MgFe6Ge6 (P6/mmm)

The starting structure is Materials Project mp-20673.

Method
VASP relaxed the atoms and the lattice in PBE, with PBE PAW potentials (Mg, Fe_pv, Ge_d), a 520 eV cutoff, Gaussian smearing of 0.1 eV and 6×6×3 k-points along the computed cell's own vectors. The spins are collinear and spin–orbit coupling is left out, so no moment has an orbital part. An atom's moment is the part within a sphere round it, so the atoms' moments needn't add up to the cell's. In a test, such moments on V to Ni lay typically 0.2 to 0.4 μB from measured ordered moments. In a test, a search of spin orders like the one below ended with antiparallel spins for three in four known antiferromagnets, and with parallel ones for seven in eight ferromagnets.

Computing times, on virtual CPUs of a shared Intel Xeon server
Method | k-points | Work | Runs | Total CPU time
PBE (VASP) | 6×6×3 | 1 cell of 13 atoms, relaxed | 8 | 11 h
A total includes any relaxation, mostly from another method's geometry, and further runs for band edges, spin states, other properties or references, whose cells and meshes can differ.

The PBE formation energy is against the pure elements, each relaxed by the same method, and has no fitted corrections. In a test on known compounds, such values lay typically 0.05 eV per atom from measured enthalpies, and over 0.18 in one case of ten. It doesn't show whether the crystal is stable against other compounds.

Structure
The crystal is hexagonal (P6/mmm). Its 13-atom cell in extended XYZ format, in Å:
13
Lattice="5.0369 0 0 -2.5184 4.362 0 0 0 8.0547" pbc="T T T"
Mg 0 0 0
Fe -1.259 2.181 2.008
Fe 2.518 0 2.008
Fe 1.259 2.181 2.008
Fe -1.259 2.181 6.047
Fe 2.518 0 6.047
Fe 1.259 2.181 6.047
Ge 0 0 2.737
Ge 0 0 5.318
Ge 2.518 1.454 0
Ge 0 2.908 0
Ge 2.518 1.454 4.027
Ge 0 2.908 4.027

Spin moments in μB, in the same order of atoms:
PBE: 0.00 1.67 1.67 1.67 −1.67 −1.67 −1.67 −0.06 0.06 0.00 0.00 0.00 0.00

Results
Property | Method and value
Net spin moment of the 13-atom cell | PBE gives 0.00 μB
Formation energy | PBE gives −0.157 eV/atom
Volume | PBE gives 13.61 Å³ per atom

In PBE the state given has antiparallel spins that cancel, and no gap or one of under 0.1 eV. Its spins started with sizes of 3 μB on Fe. The crystal was first relaxed from a start with parallel spins, and two other patterns of signs were then tried at that geometry. The lower lay 20 meV per atom of Fe below the first state, so it was relaxed in its turn and is the one given. The first had parallel spins, with a net moment of 7.91 μB for this cell. An order that wasn't tried may lie lower. The relaxation kept the symmetry of the atoms and their starting spins. Any distortions of under 0.02 Å were then averaged out.

Experiment
The measured lattice constant a is 5.067 Å (quoted by Mazet, 2000; one of 2 reports), while PBE gives 5.037 Å. The measured lattice constant c is 8.045 Å (Buchholz and Schuster, 1981; one of 2 reports), while PBE gives 8.055 Å. The measured ordered moment of Fe is 1.59 μB (Mazet et al., 2013; it includes the orbital moment), while PBE gives 1.67 μB.